Relaxed structures: CuC4N2H4Cl2

Sheets with different numbers of (100) layers were taken from layered CuC4N2H4Cl2, stacked as in the bulk. Each sheet stands free in vacuum, and its atoms and in-plane lattice relaxed.

CuC4N2H4Cl2 (C2/m), spin-polarized, relaxed in HSE06+D3 (VASP):
{"group": "C2/m", "cell": {"a": 11.968, "b": 6.832, "c": 3.743, "beta": 96.95}, "sites": [["C", "8j", 0.0899, 0.3987, 0.9273], ["Cl", "4i", 0.1497, 0, 0.4393], ["Cu", "2a", 0, 0, 0], ["H", "8j", 0.1624, 0.3177, 0.8636], ["N", "4g", 0, 0.2985, 0]]}

CuC4N2H4Cl2 (C2/m), spin-polarized, relaxed in rVV10 (our DFT code):
{"group": "C2/m", "cell": {"a": 11.803, "b": 6.839, "c": 3.756, "beta": 98.54}, "sites": [["C", "8j", 0.0913, 0.3981, 0.924], ["Cl", "4i", 0.1574, 0, 0.4512], ["Cu", "2a", 0, 0, 0], ["H", "8j", 0.1642, 0.3165, 0.8567], ["N", "4g", 0, 0.2967, 0]]}

CuC4N2H4Cl2 (C2/m), spin-polarized, relaxed in r2SCAN+D3(BJ)-ATM (our DFT code):
{"group": "C2/m", "cell": {"a": 11.916, "b": 6.788, "c": 3.687, "beta": 96.47}, "sites": [["C", "8j", 0.0917, 0.398, 0.9344], ["Cl", "4i", 0.151, 0, 0.4421], ["Cu", "2a", 0, 0, 0], ["H", "8j", 0.1652, 0.3161, 0.8768], ["N", "4g", 0, 0.2966, 0]]}

A sheet of CuC4N2H4Cl2 (C2/m), 1 layer, spin-polarized, relaxed in HSE06+D3 (VASP):
13
Lattice="3.7321 0 0 0 6.8133 0 0 0 16.8344" pbc="T T F"
H 3.231 2.14 6.419
H 3.231 4.673 6.419
Cl 1.446 0 6.65
C 3.455 2.714 7.308
C 3.455 4.099 7.308
Cu 0 0 8.417
N 0 2.034 8.417
N 0 4.779 8.417
C 0.277 2.714 9.527
C 0.277 4.099 9.527
Cl 2.286 0 10.184
H 0.501 2.14 10.416
H 0.501 4.673 10.416

A sheet of CuC4N2H4Cl2 (C2/m), 1 layer, spin-polarized, relaxed in rVV10 (our DFT code):
13
Lattice="3.7463 0 0 0 6.8088 0 0 0 16.8344" pbc="T T F"
H 3.214 2.127 6.411
H 3.214 4.682 6.411
Cl 1.458 0 6.603
C 3.451 2.707 7.298
C 3.451 4.101 7.298
Cu 0 0 8.417
N 0 2.019 8.417
N 0 4.79 8.417
C 0.295 2.707 9.536
C 0.295 4.101 9.536
Cl 2.289 0 10.231
H 0.532 2.127 10.424
H 0.532 4.682 10.424

A sheet of CuC4N2H4Cl2 (C2/m), 1 layer, spin-polarized, relaxed in r2SCAN+D3(BJ) (our DFT code):
13
Lattice="3.6911 0 0 0 6.7647 0 0 0 16.8344" pbc="T T F"
H 3.24 2.113 6.406
H 3.24 4.652 6.406
Cl 1.466 0 6.657
C 3.44 2.689 7.298
C 3.44 4.075 7.298
Cu 0 0 8.417
N 0 2.006 8.417
N 0 4.759 8.417
C 0.251 2.689 9.536
C 0.251 4.075 9.536
Cl 2.225 0 10.178
H 0.451 2.113 10.428
H 0.451 4.652 10.428

A sheet of CuC4N2H4Cl2 (C2/m), 1 layer, spin-polarized, relaxed in r2SCAN+D3(BJ)-ATM (our DFT code):
13
Lattice="3.6972 0 0 0 6.7651 0 0 0 16.8344" pbc="T T F"
H 3.233 2.113 6.409
H 3.233 4.652 6.409
Cl 1.466 0 6.658
C 3.439 2.69 7.3
C 3.439 4.075 7.3
Cu 0 0 8.417
N 0 2.006 8.417
N 0 4.759 8.417
C 0.258 2.69 9.535
C 0.258 4.075 9.535
Cl 2.231 0 10.177
H 0.464 2.113 10.425
H 0.464 4.652 10.425

A sheet of CuC4N2H4Cl2 (C2/m), 2 layers, spin-polarized, relaxed in HSE06+D3 (VASP):
26
Lattice="3.7357 0 0 0 6.8248 0 0 0 22.6734" pbc="T T F"
H 3.187 2.149 6.379
H 3.187 4.676 6.379
Cl 1.528 0 6.592
C 3.47 2.721 7.251
C 3.47 4.104 7.251
Cu 0.071 0 8.342
N 0.081 2.038 8.342
N 0.081 4.787 8.342
C 0.435 2.72 9.426
C 0.435 4.105 9.426
Cl 2.402 0 10.146
H 0.738 2.165 10.301
H 0.738 4.66 10.301
H 0.135 1.247 12.373
H 0.135 5.577 12.373
Cl 2.207 3.412 12.527
C 0.438 0.693 13.247
C 0.438 6.132 13.247
N 0.793 1.375 14.331
Cu 0.802 3.412 14.331
N 0.793 5.45 14.331
C 1.139 0.691 15.422
C 1.139 6.134 15.422
Cl 3.081 3.412 16.081
H 1.423 1.264 16.294
H 1.423 5.561 16.294

A sheet of CuC4N2H4Cl2 (C2/m), 2 layers, spin-polarized, relaxed in rVV10 (our DFT code):
26
Lattice="3.7442 0 0 0 6.8248 0 0 0 22.6734" pbc="T T F"
H 3.109 2.137 6.418
H 3.109 4.688 6.418
Cl 1.492 0 6.584
C 3.413 2.716 7.286
C 3.413 4.108 7.286
Cu 0.03 0 8.382
N 0.043 2.024 8.383
N 0.043 4.801 8.383
C 0.428 2.715 9.47
C 0.428 4.11 9.47
Cl 2.375 0 10.245
H 0.759 2.155 10.341
H 0.759 4.67 10.341
H 0.117 1.257 12.333
H 0.117 5.568 12.333
Cl 2.245 3.412 12.429
C 0.448 0.698 13.204
C 0.448 6.127 13.204
N 0.833 1.388 14.291
Cu 0.845 3.412 14.292
N 0.833 5.437 14.291
C 1.206 0.696 15.387
C 1.206 6.129 15.387
Cl 3.128 3.412 16.089
H 1.511 1.275 16.256
H 1.511 5.55 16.256

A sheet of CuC4N2H4Cl2 (C2/m), 2 layers, spin-polarized, relaxed in r2SCAN+D3(BJ) (our DFT code):
26
Lattice="3.6773 0 0 0 6.7791 0 0 0 22.6734" pbc="T T F"
H 3.168 2.123 6.39
H 3.168 4.656 6.39
Cl 1.519 0 6.636
C 3.421 2.698 7.27
C 3.421 4.081 7.27
Cu 0.039 0 8.375
N 0.055 2.011 8.375
N 0.055 4.768 8.375
C 0.379 2.696 9.471
C 0.379 4.083 9.471
Cl 2.326 0 10.196
H 0.655 2.139 10.352
H 0.655 4.64 10.352
H 0.205 1.25 12.321
H 0.205 5.529 12.321
Cl 2.211 3.39 12.478
C 0.48 0.693 13.203
C 0.48 6.086 13.203
N 0.805 1.379 14.299
Cu 0.821 3.39 14.298
N 0.805 5.4 14.299
C 1.117 0.692 15.404
C 1.117 6.087 15.404
Cl 3.019 3.39 16.038
H 1.369 1.267 16.283
H 1.369 5.513 16.283

A sheet of CuC4N2H4Cl2 (C2/m), 2 layers, spin-polarized, relaxed in r2SCAN+D3(BJ)-ATM (our DFT code):
26
Lattice="3.6884 0 0 0 6.7789 0 0 0 22.6734" pbc="T T F"
H 3.189 2.123 6.378
H 3.189 4.656 6.378
Cl 1.538 0 6.622
C 3.446 2.698 7.256
C 3.446 4.081 7.256
Cu 0.058 0 8.36
N 0.073 2.011 8.36
N 0.073 4.768 8.36
C 0.402 2.696 9.455
C 0.402 4.083 9.455
Cl 2.353 0 10.179
H 0.681 2.139 10.336
H 0.681 4.64 10.336
H 0.181 1.251 12.338
H 0.181 5.528 12.338
Cl 2.198 3.389 12.494
C 0.46 0.693 13.218
C 0.46 6.085 13.218
N 0.789 1.379 14.313
Cu 0.805 3.389 14.313
N 0.789 5.4 14.313
C 1.105 0.692 15.417
C 1.105 6.087 15.417
Cl 3.013 3.389 16.052
H 1.362 1.266 16.295
H 1.362 5.512 16.295

A sheet of CuC4N2H4Cl2 (C2/m), 3 layers, spin-polarized, relaxed in HSE06+D3 (VASP):
39
Lattice="3.7409 0 0 0 6.8295 0 0 0 28.5123" pbc="T T F"
H 3.219 2.152 6.362
H 3.219 4.678 6.362
Cl 1.558 0 6.569
C 3.506 2.724 7.233
C 3.506 4.106 7.233
Cu 0.105 0 8.321
N 0.114 2.04 8.323
N 0.114 4.789 8.323
C 0.472 2.722 9.406
C 0.472 4.107 9.406
Cl 2.435 0 10.119
H 0.778 2.167 10.28
H 0.778 4.663 10.28
H 0.074 1.245 12.349
H 0.074 5.585 12.349
Cl 2.289 3.415 12.472
C 0.443 0.692 13.199
C 0.443 6.138 13.199
N 0.875 1.376 14.256
Cu 0.875 3.415 14.256
N 0.875 5.453 14.256
C 1.306 0.692 15.313
C 1.306 6.138 15.313
Cl 3.201 3.415 16.04
H 1.675 1.245 16.164
H 1.675 5.585 16.164
H 0.972 2.167 18.232
H 0.972 4.663 18.232
Cl 3.056 0 18.394
C 1.277 2.722 19.106
C 1.277 4.107 19.106
Cu 1.644 0 20.191
N 1.635 2.04 20.189
N 1.635 4.789 20.189
C 1.985 2.724 21.279
C 1.985 4.106 21.279
Cl 0.191 0 21.943
H 2.271 2.152 22.151
H 2.271 4.678 22.151

A sheet of CuC4N2H4Cl2 (C2/m), 3 layers, spin-polarized, relaxed in rVV10 (our DFT code):
39
Lattice="3.7471 0 0 0 6.8275 0 0 0 28.5123" pbc="T T F"
H 3.136 2.139 6.41
H 3.136 4.689 6.41
Cl 1.522 0 6.567
C 3.446 2.718 7.277
C 3.446 4.11 7.277
Cu 0.068 0 8.37
N 0.079 2.025 8.371
N 0.079 4.802 8.371
C 0.47 2.716 9.456
C 0.47 4.112 9.456
Cl 2.405 0 10.226
H 0.806 2.156 10.325
H 0.806 4.672 10.325
H 0.083 1.254 12.326
H 0.083 5.573 12.326
Cl 2.296 3.414 12.416
C 0.449 0.697 13.183
C 0.449 6.131 13.183
N 0.876 1.39 14.256
Cu 0.876 3.414 14.256
N 0.876 5.438 14.256
C 1.304 0.697 15.329
C 1.304 6.131 15.329
Cl 3.203 3.414 16.096
H 1.67 1.254 16.187
H 1.67 5.573 16.187
H 0.946 2.156 18.187
H 0.946 4.672 18.187
Cl 3.095 0 18.286
C 1.282 2.716 19.056
C 1.282 4.112 19.056
Cu 1.684 0 20.143
N 1.673 2.025 20.141
N 1.673 4.802 20.141
C 2.054 2.718 21.236
C 2.054 4.11 21.236
Cl 0.23 0 21.946
H 2.364 2.139 22.102
H 2.364 4.689 22.102

A sheet of CuC4N2H4Cl2 (C2/m), 3 layers, spin-polarized, relaxed in r2SCAN+D3(BJ) (our DFT code):
39
Lattice="3.6817 0 0 0 6.7828 0 0 0 28.5123" pbc="T T F"
H 3.186 2.125 6.391
H 3.186 4.658 6.391
Cl 1.543 0 6.632
C 3.445 2.699 7.269
C 3.445 4.083 7.269
Cu 0.067 0 8.372
N 0.082 2.013 8.372
N 0.082 4.77 8.372
C 0.413 2.698 9.466
C 0.413 4.085 9.466
Cl 2.345 0 10.181
H 0.694 2.14 10.346
H 0.694 4.642 10.346
H 0.14 1.247 12.316
H 0.14 5.536 12.316
Cl 2.269 3.391 12.46
C 0.472 0.692 13.179
C 0.472 6.091 13.179
N 0.861 1.38 14.256
Cu 0.861 3.391 14.256
N 0.861 5.403 14.256
C 1.25 0.692 15.333
C 1.25 6.091 15.333
Cl 3.135 3.391 16.052
H 1.582 1.247 16.196
H 1.582 5.536 16.196
H 1.028 2.14 18.166
H 1.028 4.642 18.166
Cl 3.058 0 18.331
C 1.309 2.698 19.046
C 1.309 4.085 19.046
Cu 1.655 0 20.141
N 1.64 2.013 20.14
N 1.64 4.77 20.14
C 1.959 2.699 21.243
C 1.959 4.083 21.243
Cl 0.179 0 21.881
H 2.217 2.125 22.121
H 2.217 4.658 22.121

A sheet of CuC4N2H4Cl2 (C2/m), 3 layers, spin-polarized, relaxed in r2SCAN+D3(BJ)-ATM (our DFT code):
39
Lattice="3.6932 0 0 0 6.7832 0 0 0 28.5123" pbc="T T F"
H 3.215 2.125 6.365
H 3.215 4.658 6.365
Cl 1.564 0 6.606
C 3.474 2.7 7.242
C 3.474 4.084 7.242
Cu 0.086 0 8.344
N 0.1 2.012 8.345
N 0.1 4.771 8.345
C 0.432 2.698 9.439
C 0.432 4.085 9.439
Cl 2.375 0 10.154
H 0.714 2.14 10.319
H 0.714 4.643 10.319
H 0.139 1.248 12.317
H 0.139 5.536 12.317
Cl 2.271 3.392 12.459
C 0.473 0.692 13.18
C 0.473 6.091 13.18
N 0.864 1.38 14.256
Cu 0.864 3.392 14.256
N 0.864 5.403 14.256
C 1.255 0.692 15.333
C 1.255 6.091 15.333
Cl 3.149 3.392 16.054
H 1.588 1.248 16.196
H 1.588 5.536 16.196
H 1.013 2.14 18.193
H 1.013 4.643 18.193
Cl 3.045 0 18.358
C 1.295 2.698 19.073
C 1.295 4.085 19.073
Cu 1.642 0 20.168
N 1.627 2.012 20.167
N 1.627 4.771 20.167
C 1.946 2.7 21.27
C 1.946 4.084 21.27
Cl 0.163 0 21.906
H 2.206 2.125 22.147
H 2.206 4.658 22.147
